Computed properties of Hf2InS (R3m)

Hf2InS was derived from Ti2InS (R3m) by replacing Ti by Hf.

Method
Structure relaxed by r2SCAN in our DFT code. Relaxed separately: PBEsol (our DFT code).

Computing times, on virtual CPUs of a shared AMD EPYC server
Method | k-points | One run
r2SCAN (our DFT code) | 13×13×13 | 2.5 min on 1 CPU
PBEsol (our DFT code) | 13×13×13 | 83 s on 1 CPU
r2SCAN+rVV10 (VASP) | 13×13×13 | not given
HSE06 (our DFT code) | 11×11×11 | 68 s on 12 CPUs
One run is the wall time to compute the 4-atom cell from scratch, at fixed geometry with those k-points, plus any analysis of its bands, orbitals and charges, which differs between methods.

The formation energy's elemental references include the S8 molecule. The plasma energy is the unscreened one, from the bands' slopes on the Fermi surface, which was sampled on a fine grid of its own, and not on the k-mesh. It is not the plasmon's energy, which is shifted by transitions between bands. Among metals that have been measured, Drude fits to optical data mostly come within 10% of such values for simple and noble metals. They are up to about 40% lower for transition metals and their compounds, and lower still for strongly correlated ones. The mean over directions is a root mean square, and can be far from the value in any one direction: here the values in the basal plane and along c differ by a factor of up to 1.5. Spin-orbit coupling can matter with Hf: in tests on metals with 5d elements, it lowered the plasma energy by 5% typically and 17% at most. The resistivity is only the part that phonons cause in a perfect, ordered crystal, by the Boltzmann equation with harmonic phonons and no thermal expansion. In tests, half of 74 compounds measured 1.1 to 2 times r2SCAN's value, or 1.2 to 2.1 times PBEsol's, in part from their defects. A quarter measured more, carbides often several times as much, and a few about a third less than was computed. Spin-orbit coupling is left out, and can matter with Hf: in tests with Ta, W, Re, Ir and Pt, leaving it out put the resistivity 4 to 36% low. The mean over directions is the inverse of the mean conductivity, and is near a polycrystal's value.

Structure
The crystal is trigonal (R3m). Its primitive cell in POSCAR format:
Hf2InS
1.0
3.4222 0 0
-1.7111 -2.9637 0
0 1.9758 -7.8483
S Hf In
1 2 1
Direct
0.6056 0.2112 0.8168
0.0058 0.0116 0.0174
0.2055 0.411 0.6166
0.4383 0.8766 0.3148

Properties
Property | Method and value
Formation energy (eV/atom) | r2SCAN gives −0.834, PBEsol gives −0.824
Volume per atom (Å³) | r2SCAN gives 19.90, PBEsol gives 19.49
Resistivity from phonons at 300 K (mean over directions), in μΩ cm | PBEsol gives 38.9
Drude plasma energy (mean over directions), in eV | r2SCAN gives 3.05, PBEsol gives 3.82

It has no band gap in r2SCAN, and the states at the Fermi level are mainly Hf d. It has none in HSE06 either. BLYP in the program VASP disagrees on the formation energy, giving −0.608 eV/atom.

Stability
At 0 K, r2SCAN finds an imaginary vibration in a supercell of 500 atoms, which may only come from too few k-points, though PBEsol finds no imaginary vibration in a supercell of 500 atoms.